Relaxed structures: SnPSe3

In SnPSe3, one Sn atom in 8 was replaced by Si or Ga. All runs used one cell of 40 atoms, in which the atoms and the lattice relaxed.

SnPSe3 (P21/c), relaxed in r2SCAN+rVV10 (our DFT code):
{"group": "P2_1/c", "cell": {"a": 6.964, "b": 7.683, "c": 11.836, "beta": 124.82}, "sites": [["P", "4e", 0.1265, 0.607, 0.0634], ["Se", "4e", 0.114, 0.1941, 0.9484], ["Se", "4e", 0.2717, 0.7041, 0.9539], ["Se", "4e", 0.3706, 0.0072, 0.767], ["Sn", "4e", 0.1898, 0.1227, 0.2121]]}

SnPSe3 (P21/c), relaxed in LDA (CP2K):
{"group": "P2_1/c", "cell": {"a": 6.798, "b": 7.556, "c": 11.383, "beta": 124.71}, "sites": [["P", "4e", 0.131, 0.6066, 0.0651], ["Se", "4e", 0.1134, 0.1909, 0.9455], ["Se", "4e", 0.2815, 0.7076, 0.9508], ["Se", "4e", 0.387, 0.0136, 0.7764], ["Sn", "4e", 0.2024, 0.1092, 0.2292]]}

Si substituting for Sn in SnPSe3 (P21/c), 1 in 8, relaxed in r2SCAN (our DFT code):
40
Lattice="7.1998 -7.7462 -0.0009 -7.2065 -7.7527 -0.0107 7.0002 -0.0041 -9.9115" pbc="T T T"
Se 5.801 -14 -9.459
Se 4.831 -10.036 -9.471
Se 4.829 -2.283 -9.484
Se 5.816 -6.246 -9.415
P 7.409 -12.486 -9.285
P 7.419 -4.722 -9.28
Sn -0.355 -8.775 -7.964
Sn 6.931 -8.77 -7.942
Se 9.962 -7.751 -7.551
Se 2.751 -7.709 -7.598
Se 7.732 -11.632 -7.305
Se 7.728 -3.866 -7.303
Sn 3.53 -12.725 -6.952
Sn 3.586 -4.841 -6.947
P 10.276 -8.6 -5.557
P 3.09 -8.54 -5.633
Se 4.644 -10.1 -5.354
Se -1.548 -6.179 -5.401
Se 5.676 -6.121 -5.385
Se 4.686 -2.373 -5.427
Se 8.535 -9.38 -4.499
Se 2.323 -13.157 -4.438
Se 1.427 -9.366 -4.449
P 3.925 -6.899 -4.352
Se 2.318 -5.391 -4.446
P -3.293 -6.927 -4.321
Si 3.405 -10.269 -3.179
Sn 3.421 -2.833 -2.896
Se -0.74 -11.647 -2.609
Se -0.769 -3.934 -2.607
Se 4.201 -7.923 -2.422
Se -2.96 -7.799 -2.342
Sn 0.069 -6.683 -2.023
Sn 7.382 -6.684 -2.032
P -0.421 -10.799 -0.623
P -0.431 -3.063 -0.648
Se 1.188 -9.292 -0.485
Se 1.173 -1.54 -0.498
Se 2.16 -13.231 -0.447
Se 2.165 -5.487 -0.428

Si substituting for Sn in SnPSe3 (P21/c), 1 in 8, relaxed in PBEsol (our DFT code):
40
Lattice="6.8293 -7.6073 0.0038 -6.8565 -7.6331 -0.0147 6.6438 0.0054 -9.4163" pbc="T T T"
Se 4.38 -9.884 -8.965
Se 4.383 -2.261 -8.969
Se 5.431 -13.768 -8.939
Se 5.488 -6.153 -8.909
P 7.056 -12.271 -8.796
P 7.07 -4.607 -8.813
Sn 6.545 -8.486 -7.366
Sn -0.454 -8.548 -7.349
Se 2.483 -7.517 -7.311
Se 9.349 -7.502 -7.274
Sn 3.435 -12.36 -6.878
Se 7.402 -11.361 -6.817
Sn 3.434 -4.697 -6.831
Se 7.422 -3.719 -6.831
P 2.857 -8.399 -5.343
P 9.686 -8.395 -5.275
Se 4.438 -9.971 -5.158
Se -1.291 -6.097 -5.157
Se 4.438 -2.33 -5.203
Se 5.559 -6.053 -5.139
Se 1.196 -9.25 -4.162
Se 7.909 -9.142 -4.236
Se 2.198 -5.286 -4.153
Se 2.231 -12.802 -4.13
P -3.075 -6.787 -4.078
P 3.794 -6.815 -4.085
Si 3.307 -10.34 -2.942
Se -0.823 -11.499 -2.595
Se -0.875 -3.922 -2.611
Sn 3.171 -2.899 -2.521
Se 4.119 -7.888 -2.166
Sn 7.034 -6.677 -2.177
Se -2.729 -7.721 -2.106
Sn 0.122 -6.743 -2.133
P -0.475 -10.627 -0.601
P -0.504 -3.003 -0.647
Se 1.127 -9.106 -0.508
Se 1.089 -1.467 -0.52
Se 2.184 -13.003 -0.43
Se 2.22 -5.343 -0.427

Si substituting for Sn in SnPSe3 (P21/c), 1 in 8, relaxed in r2SCAN+rVV10 (our DFT code):
40
Lattice="6.9511 -7.6822 0.0026 -6.9568 -7.688 -0.0119 6.7547 -0.0031 -9.7055" pbc="T T T"
Se 4.546 -9.973 -9.257
Se 4.543 -2.288 -9.269
Se 5.571 -13.89 -9.247
Se 5.602 -6.203 -9.201
P 7.182 -12.379 -9.089
P 7.196 -4.669 -9.089
Sn -0.405 -8.64 -7.724
Sn 6.668 -8.623 -7.707
Se 2.601 -7.619 -7.473
Se 9.571 -7.642 -7.429
Se 7.507 -11.506 -7.11
Se 7.51 -3.8 -7.112
Sn 3.456 -12.54 -6.894
Sn 3.493 -4.755 -6.884
P 2.945 -8.47 -5.513
P 9.88 -8.511 -5.434
Se 4.501 -10.039 -5.268
Se -1.378 -6.148 -5.296
Se 5.592 -6.102 -5.278
Se 4.529 -2.354 -5.331
Se 8.127 -9.268 -4.389
Se 2.256 -12.998 -4.312
Se 1.28 -9.297 -4.333
Se 2.237 -5.34 -4.323
P -3.139 -6.861 -4.221
P 3.834 -6.859 -4.243
Si 3.283 -10.281 -3.078
Sn 3.263 -2.884 -2.751
Se -0.767 -11.574 -2.597
Se -0.808 -3.929 -2.6
Se 4.113 -7.9 -2.317
Se -2.815 -7.755 -2.246
Sn 0.096 -6.705 -2.059
Sn 7.167 -6.696 -2.08
P -0.449 -10.713 -0.609
P -0.465 -3.04 -0.645
Se 2.183 -13.102 -0.454
Se 1.151 -9.197 -0.496
Se 1.128 -1.506 -0.506
Se 2.199 -5.414 -0.433

Si substituting for Sn in SnPSe3 (P21/c), 1 in 8, relaxed in HSE06 (our DFT code):
40
Lattice="7.3658 -7.7643 0.0044 -7.3884 -7.7854 -0.0168 7.1614 0.0025 -9.9053" pbc="T T T"
Se 5.943 -14.025 -9.453
Se 5.014 -10.054 -9.457
Se 5.018 -2.274 -9.468
Se 5.955 -6.241 -9.415
P 7.542 -12.517 -9.281
P 7.552 -4.729 -9.277
Sn -0.34 -8.866 -7.958
Sn 7.114 -8.855 -7.937
Se 2.821 -7.733 -7.586
Se 10.208 -7.79 -7.537
Se 7.88 -11.67 -7.306
Se 7.876 -3.884 -7.303
Sn 3.569 -12.822 -6.955
Sn 3.638 -4.907 -6.943
P 3.178 -8.56 -5.625
P 10.539 -8.622 -5.547
Se 4.722 -10.111 -5.353
Se -1.684 -6.199 -5.419
Se 5.721 -6.128 -5.396
Se 4.774 -2.367 -5.416
Se 2.368 -13.219 -4.452
Se 8.81 -9.406 -4.478
Se 1.533 -9.386 -4.433
P 3.982 -6.916 -4.355
Se 2.382 -5.416 -4.449
P -3.414 -6.959 -4.331
Si 3.51 -10.261 -3.181
Sn 3.523 -2.783 -2.895
Se -0.751 -11.676 -2.6
Se -0.766 -3.927 -2.601
Se 4.279 -7.932 -2.435
Se -3.063 -7.813 -2.356
Sn 0.036 -6.652 -2.017
Sn 7.515 -6.646 -2.019
P -0.413 -10.836 -0.62
P -0.416 -3.07 -0.641
Se 1.192 -9.34 -0.482
Se 1.185 -1.562 -0.49
Se 2.121 -13.28 -0.45
Se 2.124 -5.51 -0.437

Si substituting for Sn in SnPSe3 (P21/c), 1 in 8, relaxed in LDA (CP2K):
40
Lattice="6.7638 -7.5284 0.0292 -6.7817 -7.5455 -0.0355 6.5438 0.0042 -9.3248" pbc="T T T"
Se 4.292 -9.741 -8.871
Se 4.281 -2.198 -8.865
Se 5.35 -13.622 -8.847
Se 5.39 -6.098 -8.834
P 6.984 -12.132 -8.706
P 6.975 -4.559 -8.731
Sn -0.453 -8.398 -7.276
Sn 6.451 -8.329 -7.279
Se 2.438 -7.43 -7.255
Se 9.219 -7.389 -7.194
Sn 3.387 -12.142 -6.814
Sn 3.371 -4.598 -6.776
Se 7.32 -11.218 -6.724
Se 7.328 -3.669 -6.745
P 2.802 -8.313 -5.28
P 9.555 -8.295 -5.2
Se 4.381 -2.302 -5.155
Se 4.403 -9.869 -5.103
Se -1.263 -5.988 -5.143
Se 5.509 -5.957 -5.099
Se 7.789 -9.074 -4.162
Se 2.208 -12.627 -4.076
Se 1.135 -9.196 -4.127
P -3.032 -6.704 -4.055
Se 2.148 -5.219 -4.123
P 3.754 -6.739 -4.035
Si 3.294 -10.382 -2.907
Se -0.817 -11.379 -2.592
Se -0.899 -3.901 -2.61
Sn 3.141 -2.928 -2.504
Se 4.085 -7.784 -2.107
Se -2.691 -7.648 -2.086
Sn 0.134 -6.764 -2.119
Sn 6.897 -6.691 -2.108
P -0.47 -10.508 -0.596
P -0.524 -2.968 -0.642
Se 1.143 -8.996 -0.49
Se 1.083 -1.444 -0.517
Se 2.201 -12.879 -0.431
Se 2.22 -5.313 -0.434

Ga substituting for Sn in SnPSe3 (P21/c), 1 in 8, relaxed in r2SCAN (our DFT code):
40
Lattice="7.1167 -7.6794 -0.0575 -7.1761 -7.7335 0.0361 7.0168 0.0128 -9.9397" pbc="T T T"
Se 5.772 -13.889 -9.471
Se 4.784 -9.948 -9.511
Se 5.798 -6.21 -9.451
Se 4.772 -2.241 -9.438
P 7.386 -12.378 -9.332
P 7.39 -4.678 -9.339
Sn -0.272 -8.746 -7.865
Sn 6.874 -8.677 -7.919
Se 2.691 -7.618 -7.589
Se 9.834 -7.595 -7.586
Se 7.736 -3.824 -7.356
Se 7.693 -11.527 -7.342
Sn 3.591 -12.543 -7.004
Sn 3.552 -4.841 -6.957
Se 4.739 -10.003 -5.645
P 3.07 -8.543 -5.642
P 10.151 -8.461 -5.606
Se -1.459 -6.172 -5.369
Se 5.678 -6.125 -5.419
Se 4.635 -2.31 -5.448
Se 1.398 -9.406 -4.546
Se 8.413 -9.22 -4.538
Se 2.416 -12.9 -4.395
Se 2.342 -5.389 -4.43
P -3.217 -6.867 -4.276
P 3.948 -6.915 -4.349
Ga 3.676 -10.513 -3.301
Sn 3.433 -2.843 -2.922
Se -0.797 -11.56 -2.622
Se -0.922 -3.899 -2.584
Se 4.27 -7.88 -2.406
Se -2.927 -7.761 -2.298
Sn 7.202 -6.68 -2.076
Sn 0.055 -6.812 -1.993
P -0.483 -10.713 -0.633
P -0.538 -3.019 -0.612
Se 2.115 -13.139 -0.454
Se 1.14 -9.213 -0.5
Se 2.12 -5.425 -0.477
Se 1.089 -1.518 -0.52

Ga substituting for Sn in SnPSe3 (P21/c), 1 in 8, relaxed in PBEsol (our DFT code):
40
Lattice="6.8112 -7.5814 -0.0102 -6.8425 -7.611 -0.0166 6.6369 -0.003 -9.4378" pbc="T T T"
Se 4.358 -9.866 -9.025
Se 5.457 -13.756 -8.944
Se 5.464 -6.14 -8.944
Se 4.387 -2.223 -8.94
P 7.051 -12.224 -8.824
P 7.055 -4.614 -8.837
Sn 6.495 -8.468 -7.365
Sn -0.391 -8.534 -7.254
Se 9.306 -7.481 -7.295
Se 2.467 -7.444 -7.327
Sn 3.455 -12.295 -6.98
Sn 3.445 -4.678 -6.855
Se 7.432 -3.729 -6.851
Se 7.391 -11.316 -6.841
Se 4.465 -9.924 -5.357
P 2.854 -8.399 -5.377
P 9.643 -8.365 -5.299
Se 5.556 -6.059 -5.161
Se 4.423 -2.312 -5.199
Se -1.286 -6.068 -5.145
Se 1.123 -9.219 -4.283
Se 7.867 -9.121 -4.254
Se 2.203 -5.286 -4.165
Se 2.216 -12.73 -4.148
P -3.08 -6.759 -4.087
P 3.795 -6.824 -4.094
Ga 3.375 -10.454 -2.979
Se -0.839 -11.48 -2.609
Se -0.902 -3.9 -2.573
Sn 3.153 -2.913 -2.504
Se 4.158 -7.846 -2.16
Sn 0.111 -6.762 -2.176
Sn 6.996 -6.683 -2.184
Se -2.737 -7.691 -2.112
P -0.479 -10.588 -0.627
P -0.508 -2.971 -0.603
Se 1.118 -9.069 -0.529
Se 1.102 -1.458 -0.51
Se 2.199 -12.927 -0.432
Se 2.213 -5.328 -0.444

Ga substituting for Sn in SnPSe3 (P21/c), 1 in 8, relaxed in r2SCAN+rVV10 (our DFT code):
40
Lattice="6.9112 -7.638 -0.0278 -6.9434 -7.668 0.0032 6.7596 -0.0011 -9.7213" pbc="T T T"
Se 4.515 -9.92 -9.302
Se 5.577 -13.827 -9.242
Se 5.582 -6.185 -9.235
Se 4.512 -2.251 -9.222
P 7.177 -12.301 -9.122
P 7.171 -4.655 -9.126
Sn 6.617 -8.574 -7.689
Sn -0.33 -8.622 -7.633
Se 2.564 -7.545 -7.467
Se 9.493 -7.551 -7.447
Se 7.49 -11.429 -7.136
Se 7.51 -3.788 -7.143
Sn 3.488 -12.415 -6.962
Sn 3.481 -4.75 -6.894
Se 4.566 -9.965 -5.504
P 2.927 -8.475 -5.517
P 9.804 -8.424 -5.462
Se -1.343 -6.124 -5.288
Se 5.591 -6.105 -5.302
Se 4.492 -2.312 -5.338
Se 1.232 -9.312 -4.424
Se 8.054 -9.178 -4.41
Se 2.301 -12.827 -4.297
Se 2.252 -5.338 -4.323
P 3.847 -6.872 -4.239
P -3.109 -6.815 -4.211
Ga 3.479 -10.506 -3.158
Sn 3.269 -2.899 -2.766
Se -0.802 -11.524 -2.613
Se -0.91 -3.895 -2.573
Se 4.168 -7.854 -2.3
Se -2.809 -7.722 -2.236
Sn 0.091 -6.794 -2.055
Sn 7.041 -6.707 -2.085
P -0.48 -10.651 -0.631
P -0.527 -3 -0.604
Se 2.174 -13.016 -0.462
Se 1.133 -9.145 -0.522
Se 2.172 -5.375 -0.468
Se 1.091 -1.493 -0.511

Ga substituting for Sn in SnPSe3 (P21/c), 1 in 8, relaxed in HSE06 (our DFT code):
40
Lattice="7.2507 -7.6795 -0.0743 -7.345 -7.7651 0.0583 7.1925 0.0315 -9.9509" pbc="T T T"
Se 5.893 -13.877 -9.491
Se 4.958 -9.935 -9.509
Se 5.943 -6.195 -9.46
Se 4.956 -2.23 -9.434
P 7.504 -12.381 -9.34
P 7.53 -4.671 -9.349
Sn -0.254 -8.821 -7.854
Sn 7.035 -8.718 -7.917
Se 2.76 -7.635 -7.592
Se 10.053 -7.583 -7.596
Se 7.82 -11.546 -7.352
Se 7.897 -3.827 -7.372
Sn 3.653 -12.601 -6.995
Sn 3.592 -4.894 -6.954
Se 4.846 -9.994 -5.676
P 3.169 -8.558 -5.656
P 10.388 -8.443 -5.623
Se -1.546 -6.204 -5.365
Se 5.723 -6.128 -5.435
Se 4.719 -2.294 -5.447
Se 1.517 -9.447 -4.56
Se 8.657 -9.19 -4.544
Se 2.499 -12.909 -4.398
P 4.005 -6.929 -4.362
Se 2.404 -5.416 -4.436
P -3.299 -6.888 -4.263
Ga 3.809 -10.482 -3.324
Sn 3.531 -2.778 -2.93
Se -0.817 -11.559 -2.61
Se -0.939 -3.905 -2.571
Se 4.344 -7.884 -2.424
Se -3.003 -7.773 -2.287
Sn 7.307 -6.616 -2.09
Sn 0.02 -6.8 -1.971
P -0.493 -10.728 -0.623
P -0.541 -3.03 -0.605
Se 1.124 -9.237 -0.476
Se 2.074 -5.442 -0.482
Se 1.076 -1.537 -0.517
Se 2.049 -13.177 -0.448

Ga substituting for Sn in SnPSe3 (P21/c), 1 in 8, relaxed in LDA (CP2K):
40
Lattice="6.761 -7.5077 0.0177 -6.7838 -7.5291 -0.0506 6.541 -0.0107 -9.3281" pbc="T T T"
Se 5.372 -13.624 -8.856
Se 4.28 -9.738 -8.922
Se 5.371 -6.096 -8.851
Se 4.296 -2.168 -8.831
P 6.978 -12.103 -8.729
P 6.967 -4.576 -8.734
Sn 6.414 -8.343 -7.279
Se 2.424 -7.364 -7.276
Sn -0.405 -8.379 -7.221
Se 9.205 -7.406 -7.211
Sn 3.381 -12.113 -6.871
Sn 3.389 -4.58 -6.771
Se 7.318 -11.197 -6.743
Se 7.335 -3.685 -6.747
Se 4.421 -9.835 -5.275
P 2.805 -8.32 -5.32
P 9.539 -8.294 -5.217
Se -1.279 -5.972 -5.132
Se 5.511 -5.971 -5.109
Se 4.382 -2.303 -5.136
Se 1.08 -9.156 -4.224
Se 7.772 -9.078 -4.169
Se 2.172 -12.603 -4.117
P -3.064 -6.695 -4.073
Se 2.155 -5.227 -4.13
P 3.755 -6.759 -4.046
Ga 3.307 -10.4 -2.907
Se -0.829 -11.376 -2.614
Se -0.912 -3.864 -2.574
Sn 3.134 -2.946 -2.49
Sn 0.098 -6.737 -2.154
Se 4.11 -7.779 -2.104
Se -2.719 -7.625 -2.098
Sn 6.916 -6.687 -2.118
P -0.471 -10.477 -0.634
P -0.514 -2.943 -0.605
Se 2.21 -12.816 -0.455
Se 1.137 -8.969 -0.533
Se 1.109 -1.44 -0.498
Se 2.213 -5.306 -0.447
